Relaxed structures: In7P5As2

The P and As atoms of In7P5As2 were arranged in different patterns on the sites that they share. All patterns used one cell of 14 atoms with 7 of these sites, and the atoms and the lattice relaxed.

In7P5As2 (C2), C2 order with 48% unlike pairs, relaxed in PBEsol (VASP):
{"group": "C2", "cell": {"a": 13.277, "b": 5.937, "c": 9.387, "beta": 98.12}, "sites": [["As", "4c", 0.2141, 0.4643, 0.1462], ["In", "2b", 0, 0.7135, 0.5], ["In", "4c", 0.0688, 0.2061, 0.2167], ["In", "4c", 0.139, 0.7123, 0.9258], ["In", "4c", 0.2132, 0.2248, 0.6376], ["P", "2a", 0, 0.9638, 0], ["P", "4c", 0.07, 0.464, 0.7124], ["P", "4c", 0.1418, 0.9648, 0.4311]]}

In7P5As2 (C2), C2 order with 52% unlike pairs, relaxed in r2SCAN (VASP):
{"group": "C2", "cell": {"a": 13.332, "b": 5.964, "c": 9.427, "beta": 98.14}, "sites": [["As", "4c", 0.0723, 0.3194, 0.7149], ["In", "2b", 0, 0.5814, 0.5], ["In", "4c", 0.0741, 0.0667, 0.2119], ["In", "4c", 0.1438, 0.5748, 0.9334], ["In", "4c", 0.217, 0.0619, 0.6405], ["P", "2a", 0, 0.8203, 0], ["P", "4c", 0.1436, 0.8198, 0.4264], ["P", "4c", 0.2148, 0.3197, 0.1427]]}

In7P5As2 (C2), C2 order with 52% unlike pairs, relaxed in PBEsol (VASP):
{"group": "C2", "cell": {"a": 13.276, "b": 5.939, "c": 9.388, "beta": 98.15}, "sites": [["As", "4c", 0.0724, 0.3193, 0.7148], ["In", "2b", 0, 0.5821, 0.5], ["In", "4c", 0.0742, 0.0668, 0.2117], ["In", "4c", 0.1439, 0.575, 0.9336], ["In", "4c", 0.2171, 0.0613, 0.6404], ["P", "2a", 0, 0.8203, 0], ["P", "4c", 0.1436, 0.8199, 0.4261], ["P", "4c", 0.2148, 0.3197, 0.1426]]}

In7P5As2 (C2), C2 order with 43% unlike pairs, relaxed in r2SCAN (VASP):
{"group": "C2", "cell": {"a": 13.326, "b": 5.962, "c": 9.429, "beta": 98.14}, "sites": [["As", "4c", 0.1425, 0.1049, 0.9278], ["In", "2a", 0, 0.8407, 0], ["In", "4c", 0.0705, 0.3605, 0.7093], ["In", "4c", 0.1428, 0.8591, 0.4286], ["In", "4c", 0.2127, 0.354, 0.1504], ["P", "2b", 0, 0.1058, 0.5], ["P", "4c", 0.0714, 0.6055, 0.2183], ["P", "4c", 0.2138, 0.6059, 0.6388]]}

In7P5As2 (C2), C2 order with 43% unlike pairs, relaxed in PBEsol (VASP):
{"group": "C2", "cell": {"a": 13.274, "b": 5.938, "c": 9.391, "beta": 98.14}, "sites": [["As", "4c", 0.1425, 0.1049, 0.9279], ["In", "2a", 0, 0.8398, 0], ["In", "4c", 0.0704, 0.3607, 0.7091], ["In", "4c", 0.1428, 0.8594, 0.4286], ["In", "4c", 0.2127, 0.3539, 0.1508], ["P", "2b", 0, 0.1057, 0.5], ["P", "4c", 0.0715, 0.6056, 0.2186], ["P", "4c", 0.2137, 0.6058, 0.6386]]}
